Pt5Ni7 (P2)

The starting structure is a calculated one from the Alexandria database (agm003212380).

Method
PBEsol: plane-wave DFT (VASP), gave the structure
MACE-MPA-0: machine-learned potential, relaxed for itself
r2SCAN: meta-GGA DFT (VASP), at the PBEsol geometry
EV93: DFT with a GGA for band gaps (VASP), at the PBEsol geometry

Computing times, on virtual CPUs of a shared Intel Xeon server
Method | k-points | One run
PBEsol (VASP) | 8×4×8 | not given
EV93 (VASP) | 8×4×8 | not given
r2SCAN (VASP) | 8×4×8 | not given
MACE-MPA-0 | n/a | under 1 s on 1 CPU
PBEsol+DMFT (w2dynamics) | 8×8×4 | 29 min on 16 CPUs
One run is the wall time to compute the 12-atom cell from scratch, at fixed geometry with those k-points, plus any analysis of its bands, orbitals and charges, which differs between methods. DMFT's k-points and times are for primitive cells, which can have fewer atoms, and one run covers its bands and all the iterations of its loop.

EV93 is Engel and Vosko's GGA, whose exchange was fitted to atoms' potentials and not to energies. The density of states is a broadened average over interpolated bands, and can be 20% or more from the value at the Fermi level itself. The spins were started parallel, and another order may lie lower.

Structure
The crystal is monoclinic (P2). Its primitive cell in fractional coordinates:
a, b, c = 4.5, 7.818, 4.557 Å; α, β, γ = 90°, 110.4°, 90°
Ni 0 0.0001 0
Ni 0 0.3277 0
Ni 0 0.6687 0
Ni 0 0.4985 0.5
Ni 0 0.8303 0.5
Ni 0.5 0.165 0
Ni 0.5 0.9986 0.5
Pt 0 0.1533 0.5
Pt 0.5 0.4968 0
Pt 0.5 0.8459 0
Pt 0.5 0.3255 0.5
Pt 0.5 0.6716 0.5

Properties
Property | Method and value
Formation energy (eV/atom) | PBEsol gives −0.056, MACE-MPA-0 gives −0.058
Spin moment per atom (μB) | PBEsol gives 0.51, r2SCAN gives 0.60, EV93 gives 0.55
Volume per atom (Å³) | PBEsol gives 12.52, MACE-MPA-0 gives 13.14
Bulk modulus (GPa) | MACE-MPA-0 gives 221
Density of states within 0.4 eV of E_F (states/eV per atom) | PBEsol gives 1.47, r2SCAN gives 0.93, EV93 gives 1.31

It has no band gap in PBEsol, and the states at the Fermi level are mainly Ni d and Pt d. Dynamical mean-field theory (PBEsol+DMFT in w2dynamics; U = 8.5 eV and J = 0.93 eV on Ni d) describes the paramagnet at 600 K. Such results depend on U and J. The paramagnet is a Fermi liquid. It has a mass enhancement of 2.0 and no large unscreened d moment.

Stability
At 0 K, MACE-MPA-0 finds no imaginary vibration in a supercell of 48 atoms.